Relaxed structures: Ta2WRu

In Ta2WRu, every Ru atom was replaced by Co, Cu or Ir. Each began in the structure of Ta2WRu, and the atoms and the lattice relaxed within its symmetry.

Ta2WRu (Fm-3m), relaxed in AM05 (VASP):
{"group": "Fm-3m", "cell": {"a": 6.33}, "sites": [["Ru", "4b", 0, 0, 0.5], ["Ta", "8c", 0.25, 0.25, 0.25], ["W", "4a", 0, 0, 0]]}

Ta2WRu (Fm-3m), relaxed in mBEEF (VASP):
{"group": "Fm-3m", "cell": {"a": 6.317}, "sites": [["Ru", "4b", 0, 0, 0.5], ["Ta", "8c", 0.25, 0.25, 0.25], ["W", "4a", 0, 0, 0]]}

Ta2WRu (Fm-3m), relaxed in M06-SX (VASP):
{"group": "Fm-3m", "cell": {"a": 6.394}, "sites": [["Ru", "4b", 0, 0, 0.5], ["Ta", "8c", 0.25, 0.25, 0.25], ["W", "4a", 0, 0, 0]]}

Ta2WCo (Fm-3m), spin-polarized, relaxed in r2SCAN (our DFT code):
{"group": "Fm-3m", "cell": {"a": 6.317}, "sites": [["Co", "4b", 0, 0, 0.5], ["Ta", "8c", 0.25, 0.25, 0.25], ["W", "4a", 0, 0, 0]]}

Ta2WCo (Fm-3m), spin-polarized, relaxed in PBEsol (our DFT code):
{"group": "Fm-3m", "cell": {"a": 6.261}, "sites": [["Co", "4b", 0, 0, 0.5], ["Ta", "8c", 0.25, 0.25, 0.25], ["W", "4a", 0, 0, 0]]}

Ta2WCo (Fm-3m), spin-polarized, relaxed in AM05 (VASP):
{"group": "Fm-3m", "cell": {"a": 6.247}, "sites": [["Co", "4b", 0, 0, 0.5], ["Ta", "8c", 0.25, 0.25, 0.25], ["W", "4a", 0, 0, 0]]}

Ta2WCo (Fm-3m), spin-polarized, relaxed in mBEEF (VASP):
{"group": "Fm-3m", "cell": {"a": 6.258}, "sites": [["Co", "4b", 0, 0, 0.5], ["Ta", "8c", 0.25, 0.25, 0.25], ["W", "4a", 0, 0, 0]]}

Ta2WCo (Fm-3m), spin-polarized, relaxed in HSE06 (our DFT code):
{"group": "Fm-3m", "cell": {"a": 6.343}, "sites": [["Co", "4b", 0, 0, 0.5], ["Ta", "8c", 0.25, 0.25, 0.25], ["W", "4a", 0, 0, 0]]}

Ta2WCu (Fm-3m), relaxed in r2SCAN (our DFT code):
{"group": "Fm-3m", "cell": {"a": 6.361}, "sites": [["Cu", "4b", 0, 0, 0.5], ["Ta", "8c", 0.25, 0.25, 0.25], ["W", "4a", 0, 0, 0]]}

Ta2WCu (Fm-3m), relaxed in PBEsol (our DFT code):
{"group": "Fm-3m", "cell": {"a": 6.327}, "sites": [["Cu", "4b", 0, 0, 0.5], ["Ta", "8c", 0.25, 0.25, 0.25], ["W", "4a", 0, 0, 0]]}

Ta2WCu (Fm-3m), relaxed in AM05 (VASP):
{"group": "Fm-3m", "cell": {"a": 6.317}, "sites": [["Cu", "4b", 0, 0, 0.5], ["Ta", "8c", 0.25, 0.25, 0.25], ["W", "4a", 0, 0, 0]]}

Ta2WCu (Fm-3m), relaxed in mBEEF (VASP):
{"group": "Fm-3m", "cell": {"a": 6.296}, "sites": [["Cu", "4b", 0, 0, 0.5], ["Ta", "8c", 0.25, 0.25, 0.25], ["W", "4a", 0, 0, 0]]}

Ta2WCu (Fm-3m), relaxed in HSE06 (our DFT code):
{"group": "Fm-3m", "cell": {"a": 6.372}, "sites": [["Cu", "4b", 0, 0, 0.5], ["Ta", "8c", 0.25, 0.25, 0.25], ["W", "4a", 0, 0, 0]]}

Ta2WIr (Fm-3m), relaxed in AM05 (VASP):
{"group": "Fm-3m", "cell": {"a": 6.355}, "sites": [["Ir", "4b", 0, 0, 0.5], ["Ta", "8c", 0.25, 0.25, 0.25], ["W", "4a", 0, 0, 0]]}

Ta2WIr (Fm-3m), relaxed in mBEEF (VASP):
{"group": "Fm-3m", "cell": {"a": 6.329}, "sites": [["Ir", "4b", 0, 0, 0.5], ["Ta", "8c", 0.25, 0.25, 0.25], ["W", "4a", 0, 0, 0]]}

Ta2WIr (Fm-3m), relaxed in M06-SX (VASP):
{"group": "Fm-3m", "cell": {"a": 6.412}, "sites": [["Ir", "4b", 0, 0, 0.5], ["Ta", "8c", 0.25, 0.25, 0.25], ["W", "4a", 0, 0, 0]]}

Ta2WCo (Fm-3m), held on the lattice of Ta2WRu, spin-polarized, relaxed in r2SCAN (our DFT code):
{"group": "Fm-3m", "cell": {"a": 6.379}, "sites": [["Co", "4b", 0, 0, 0.5], ["Ta", "8c", 0.25, 0.25, 0.25], ["W", "4a", 0, 0, 0]]}

Ta2WCo (Fm-3m), held on the lattice of Ta2WRu, spin-polarized, relaxed in PBEsol (our DFT code):
{"group": "Fm-3m", "cell": {"a": 6.344}, "sites": [["Co", "4b", 0, 0, 0.5], ["Ta", "8c", 0.25, 0.25, 0.25], ["W", "4a", 0, 0, 0]]}

Ta2WCo (Fm-3m), held on the lattice of Ta2WRu, spin-polarized, relaxed in AM05 (VASP):
{"group": "Fm-3m", "cell": {"a": 6.33}, "sites": [["Co", "4b", 0, 0, 0.5], ["Ta", "8c", 0.25, 0.25, 0.25], ["W", "4a", 0, 0, 0]]}

Ta2WCo (Fm-3m), held on the lattice of Ta2WRu, spin-polarized, relaxed in mBEEF (VASP):
{"group": "Fm-3m", "cell": {"a": 6.317}, "sites": [["Co", "4b", 0, 0, 0.5], ["Ta", "8c", 0.25, 0.25, 0.25], ["W", "4a", 0, 0, 0]]}

Ta2WCo (Fm-3m), held on the lattice of Ta2WRu, spin-polarized, relaxed in HSE06 (our DFT code):
{"group": "Fm-3m", "cell": {"a": 6.369}, "sites": [["Co", "4b", 0, 0, 0.5], ["Ta", "8c", 0.25, 0.25, 0.25], ["W", "4a", 0, 0, 0]]}
